Monoclinic CoTi2Te4 from first principles

This crystal was derived from CuTi2Te4 (C2/m) by replacing Cu by Co.

Method
The DFT code relaxed the cell in r2SCAN, with the DFT code's soft PAW datasets, plane waves to 500 eV, Gaussian smearing of 0.1 eV. A copy was also relaxed with the hybrid HSEsol+SOC and PBEsol.

Computing times, on virtual CPUs of a shared AMD EPYC server
Method | k-points | One run
r2SCAN | 9×6×9 | 2.2 min on 1 CPU
PBEsol | 9×6×9 | 77 s on 1 CPU
r2SCAN+rVV10 | 9×6×9 | 67 s on 1 CPU
HSEsol+SOC | 7×5×7 | 5.8 min on 16 CPUs
PBEsol+DMFT (w2dynamics) | 10×6×10 | not given
One run is the wall time to compute the 7-atom cell from scratch, at fixed geometry with those k-points, plus any analysis of its bands, orbitals and charges, which differs between methods. DMFT's k-points and times are for primitive cells, which can have fewer atoms, and one run covers its bands and all the iterations of its loop.

The properties listed below are for a state with no moment on Co. HSEsol+SOC tends to make a metal's bands too wide and its moments too large, so a GGA is often nearer to measurement. HSEsol is HSE06's screened hybrid on PBEsol in place of PBE. The density of states is a broadened average over interpolated bands, and can be 20% or more from the value at the Fermi level itself.

Properties
Formation energy (eV/atom): r2SCAN gives −0.572, PBEsol gives −0.576
Volume per atom (Å³): r2SCAN gives 22.43, HSEsol+SOC gives 21.24, PBEsol gives 21.23
Bulk modulus (GPa): r2SCAN gives 70, PBEsol gives 82
Density of states at E_F (states/eV per atom): r2SCAN gives 0.74, HSEsol+SOC gives 0.50, PBEsol gives 0.71

It has no band gap in r2SCAN, and the states at the Fermi level are mainly Ti d and Co d. It has none in HSEsol+SOC either. Dynamical mean-field theory (PBEsol+DMFT in w2dynamics; U = 7.3 eV and J = 0.88 eV on Co d; U = 3.7 eV and J = 0.57 eV on Ti d; a static U of 2 eV on Te p) describes the paramagnet at 600 K. Such results depend on U and J, and some true Mott insulators stay metals. The paramagnet is a metal whose quasiparticles are damped, so its mass enhancement is rough. It has a mass enhancement of 1.9 and unscreened d moments of up to 0.8 μB.

Stability
At 0 K, PBEsol finds no imaginary vibration at the zone centre.

Structure
The crystal is monoclinic (C2/m). Its primitive cell in JSON:
{"lattice_angstrom": [[0.0, 3.8256, 0.0], [-2.9773, 0.0, 5.9066], [6.9788, -1.9128, -0.0616]], "species": ["Ti", "Ti", "Co", "Te", "Te", "Te", "Te"], "fractional": [[0.2527, 0.2684, 0.5054], [0.7473, 0.7316, 0.4946], [0.0, 0.0, 0.0], [0.1101, 0.4449, 0.2202], [0.8899, 0.5551, 0.7798], [0.3809, 0.042, 0.7618], [0.6191, 0.958, 0.2382]]}